Computed properties of Sn5PbS4Se2 (Amm2)

Sn5PbS4Se2 was modelled from Pb3S2Se (I4/mmm; itself made from PbS by substitution) by replacing 83.3% of the Pb by Sn in an ordered pattern.

How was it computed?
PBEsol: plane-wave DFT (our DFT code), gave the structure
MACE-MPA-0: machine-learned potential, relaxed for itself
r2SCAN+rVV10: meta-GGA DFT (our DFT code), relaxed for itself

Computing times, on virtual CPUs of a shared Intel Xeon (Granite Rapids) server
Method | k-points | One run
PBEsol (our DFT code) | 4×4×4 | 2.1 min on 1 CPU
r2SCAN+rVV10 (our DFT code) | 4×4×4 | 1.9 min on 1 CPU
HSE06 (VASP) | 3×3×3 | not given
MACE-MPA-0 | n/a | under 1 s on 1 CPU
One run is the wall time to compute the 12-atom cell from scratch, at fixed geometry with those k-points, plus any analysis of its bands, orbitals and charges, which differs between methods.

A machine-learned potential finds that this structure, once disturbed, distorts and gains at least 8 meV per atom. The formation energy's elemental references include the S8 molecule.

Where are the atoms?
data_Sn5PbS4Se2
_symmetry_space_group_name_H-M 'Amm2'
_symmetry_Int_Tables_number 38
_cell_length_a 5.849
_cell_length_b 5.852
_cell_length_c 17.459
_cell_angle_alpha 90
_cell_angle_beta 90
_cell_angle_gamma 90
loop_
_atom_site_label
_atom_site_fract_x
_atom_site_fract_y
_atom_site_fract_z
S1 0 0 0.8315
S2 0.5 0 0.3375
S3 0.5 0 0.6662
S4 0 0 0.1639
Se1 0.5 0 0.997
Se2 0 0 0.4982
Sn1 0 0 0.0015
Sn2 0.5 0 0.5004
Sn3 0.5 0 0.8299
Sn4 0 0 0.3317
Sn5 0 0 0.6716
Pb1 0.5 0 0.1708

What does the calculation predict?
Method | Formation energy (eV/atom) | Volume per atom (Å³)
PBEsol | −0.463 | 24.90
MACE-MPA-0 | −0.434 | 26.56
r2SCAN+rVV10 | −0.499 | 25.68

It has no band gap in PBEsol. Local-orbital PBE in the program CP2K disagrees on the band gap, giving 0.31 eV.

What is known of its stability?
The polar vibrations of monochalcogenides of Ge, Sn or Pb are sensitive to the pseudopotential, the basis and, with a narrow gap or none, the k-mesh. Under one functional, two programs can differ on them by tens of cm⁻¹, and even on whether the cell is stable, so a difference between methods needn't come from the functional. At 0 K, PBEsol finds it unstable, with imaginary vibration at the zone centre (down to 63i cm⁻¹).